Relaxed structures: Ni3Au2Zn3

A uniaxial stress strained Ni3Au2Zn3 along [001]. Positive strain is tensile. The atoms and the rest of the lattice relaxed, so that the only stress is the imposed one.

Ni3Au2Zn3 (P-4m2), relaxed in revTPSS (VASP):
{"group": "P-4m2", "cell": {"a": 3.711, "c": 7.438}, "sites": [["Au", "1a", 0, 0, 0], ["Au", "1d", 0, 0, 0.5], ["Ni", "1b", 0.5, 0.5, 0], ["Ni", "2g", 0, 0.5, 0.2433], ["Zn", "1c", 0.5, 0.5, 0.5], ["Zn", "2g", 0, 0.5, 0.7577]]}

Ni3Au2Zn3 (P-4m2), -1.5% uniaxial strain along [001], relaxed in r2SCAN (VASP):
{"group": "P-4m2", "cell": {"a": 3.775, "c": 7.413}, "sites": [["Au", "1a", 0, 0, 0], ["Au", "1d", 0, 0, 0.5], ["Ni", "1b", 0.5, 0.5, 0], ["Ni", "2g", 0, 0.5, 0.2435], ["Zn", "1c", 0.5, 0.5, 0.5], ["Zn", "2g", 0, 0.5, 0.7585]]}

Ni3Au2Zn3 (P-4m2), -1.5% uniaxial strain along [001], relaxed in PBEsol (VASP):
{"group": "P-4m2", "cell": {"a": 3.753, "c": 7.381}, "sites": [["Au", "1a", 0, 0, 0], ["Au", "1d", 0, 0, 0.5], ["Ni", "1b", 0.5, 0.5, 0], ["Ni", "2g", 0, 0.5, 0.2433], ["Zn", "1c", 0.5, 0.5, 0.5], ["Zn", "2g", 0, 0.5, 0.7582]]}

Ni3Au2Zn3 (P-4m2), -1.5% uniaxial strain along [001], relaxed in revTPSS (VASP):
{"group": "P-4m2", "cell": {"a": 3.734, "c": 7.327}, "sites": [["Au", "1a", 0, 0, 0], ["Au", "1d", 0, 0, 0.5], ["Ni", "1b", 0.5, 0.5, 0], ["Ni", "2g", 0, 0.5, 0.2437], ["Zn", "1c", 0.5, 0.5, 0.5], ["Zn", "2g", 0, 0.5, 0.7576]]}

Ni3Au2Zn3 (P-4m2), -0.75% uniaxial strain along [001], relaxed in r2SCAN (VASP):
{"group": "P-4m2", "cell": {"a": 3.764, "c": 7.47}, "sites": [["Au", "1a", 0, 0, 0], ["Au", "1d", 0, 0, 0.5], ["Ni", "1b", 0.5, 0.5, 0], ["Ni", "2g", 0, 0.5, 0.2432], ["Zn", "1c", 0.5, 0.5, 0.5], ["Zn", "2g", 0, 0.5, 0.7585]]}

Ni3Au2Zn3 (P-4m2), -0.75% uniaxial strain along [001], relaxed in PBEsol (VASP):
{"group": "P-4m2", "cell": {"a": 3.741, "c": 7.437}, "sites": [["Au", "1a", 0, 0, 0], ["Au", "1d", 0, 0, 0.5], ["Ni", "1b", 0.5, 0.5, 0], ["Ni", "2g", 0, 0.5, 0.243], ["Zn", "1c", 0.5, 0.5, 0.5], ["Zn", "2g", 0, 0.5, 0.7582]]}

Ni3Au2Zn3 (P-4m2), -0.75% uniaxial strain along [001], relaxed in revTPSS (VASP):
{"group": "P-4m2", "cell": {"a": 3.722, "c": 7.383}, "sites": [["Au", "1a", 0, 0, 0], ["Au", "1d", 0, 0, 0.5], ["Ni", "1b", 0.5, 0.5, 0], ["Ni", "2g", 0, 0.5, 0.2435], ["Zn", "1c", 0.5, 0.5, 0.5], ["Zn", "2g", 0, 0.5, 0.7576]]}

Ni3Au2Zn3 (P-4m2), +0.75% uniaxial strain along [001], relaxed in r2SCAN (VASP):
{"group": "P-4m2", "cell": {"a": 3.741, "c": 7.583}, "sites": [["Au", "1a", 0, 0, 0], ["Au", "1d", 0, 0, 0.5], ["Ni", "1b", 0.5, 0.5, 0], ["Ni", "2g", 0, 0.5, 0.2426], ["Zn", "1c", 0.5, 0.5, 0.5], ["Zn", "2g", 0, 0.5, 0.7586]]}

Ni3Au2Zn3 (P-4m2), +0.75% uniaxial strain along [001], relaxed in PBEsol (VASP):
{"group": "P-4m2", "cell": {"a": 3.719, "c": 7.55}, "sites": [["Au", "1a", 0, 0, 0], ["Au", "1d", 0, 0, 0.5], ["Ni", "1b", 0.5, 0.5, 0], ["Ni", "2g", 0, 0.5, 0.2425], ["Zn", "1c", 0.5, 0.5, 0.5], ["Zn", "2g", 0, 0.5, 0.7584]]}

Ni3Au2Zn3 (P-4m2), +0.75% uniaxial strain along [001], relaxed in revTPSS (VASP):
{"group": "P-4m2", "cell": {"a": 3.7, "c": 7.495}, "sites": [["Au", "1a", 0, 0, 0], ["Au", "1d", 0, 0, 0.5], ["Ni", "1b", 0.5, 0.5, 0], ["Ni", "2g", 0, 0.5, 0.243], ["Zn", "1c", 0.5, 0.5, 0.5], ["Zn", "2g", 0, 0.5, 0.7578]]}

Ni3Au2Zn3 (P-4m2), +1.5% uniaxial strain along [001], relaxed in r2SCAN (VASP):
{"group": "P-4m2", "cell": {"a": 3.731, "c": 7.639}, "sites": [["Au", "1a", 0, 0, 0], ["Au", "1d", 0, 0, 0.5], ["Ni", "1b", 0.5, 0.5, 0], ["Ni", "2g", 0, 0.5, 0.2423], ["Zn", "1c", 0.5, 0.5, 0.5], ["Zn", "2g", 0, 0.5, 0.7587]]}

Ni3Au2Zn3 (P-4m2), +1.5% uniaxial strain along [001], relaxed in PBEsol (VASP):
{"group": "P-4m2", "cell": {"a": 3.709, "c": 7.606}, "sites": [["Au", "1a", 0, 0, 0], ["Au", "1d", 0, 0, 0.5], ["Ni", "1b", 0.5, 0.5, 0], ["Ni", "2g", 0, 0.5, 0.2422], ["Zn", "1c", 0.5, 0.5, 0.5], ["Zn", "2g", 0, 0.5, 0.7584]]}

Ni3Au2Zn3 (P-4m2), +1.5% uniaxial strain along [001], relaxed in revTPSS (VASP):
{"group": "P-4m2", "cell": {"a": 3.69, "c": 7.55}, "sites": [["Au", "1a", 0, 0, 0], ["Au", "1d", 0, 0, 0.5], ["Ni", "1b", 0.5, 0.5, 0], ["Ni", "2g", 0, 0.5, 0.2428], ["Zn", "1c", 0.5, 0.5, 0.5], ["Zn", "2g", 0, 0.5, 0.7579]]}

Ni3Au2Zn3 (P-4m2), +1.5% uniaxial strain along [001], other dimensions held, relaxed in r2SCAN (VASP):
{"group": "P-4m2", "cell": {"a": 3.752, "c": 7.639}, "sites": [["Au", "1a", 0, 0, 0], ["Au", "1d", 0, 0, 0.5], ["Ni", "1b", 0.5, 0.5, 0], ["Ni", "2g", 0, 0.5, 0.2422], ["Zn", "1c", 0.5, 0.5, 0.5], ["Zn", "2g", 0, 0.5, 0.7589]]}

Ni3Au2Zn3 (P-4m2), +1.5% uniaxial strain along [001], other dimensions held, relaxed in PBEsol (VASP):
{"group": "P-4m2", "cell": {"a": 3.73, "c": 7.606}, "sites": [["Au", "1a", 0, 0, 0], ["Au", "1d", 0, 0, 0.5], ["Ni", "1b", 0.5, 0.5, 0], ["Ni", "2g", 0, 0.5, 0.2421], ["Zn", "1c", 0.5, 0.5, 0.5], ["Zn", "2g", 0, 0.5, 0.7587]]}

Ni3Au2Zn3 (P-4m2), +1.5% uniaxial strain along [001], other dimensions held, relaxed in revTPSS (VASP):
{"group": "P-4m2", "cell": {"a": 3.711, "c": 7.55}, "sites": [["Au", "1a", 0, 0, 0], ["Au", "1d", 0, 0, 0.5], ["Ni", "1b", 0.5, 0.5, 0], ["Ni", "2g", 0, 0.5, 0.2427], ["Zn", "1c", 0.5, 0.5, 0.5], ["Zn", "2g", 0, 0.5, 0.758]]}
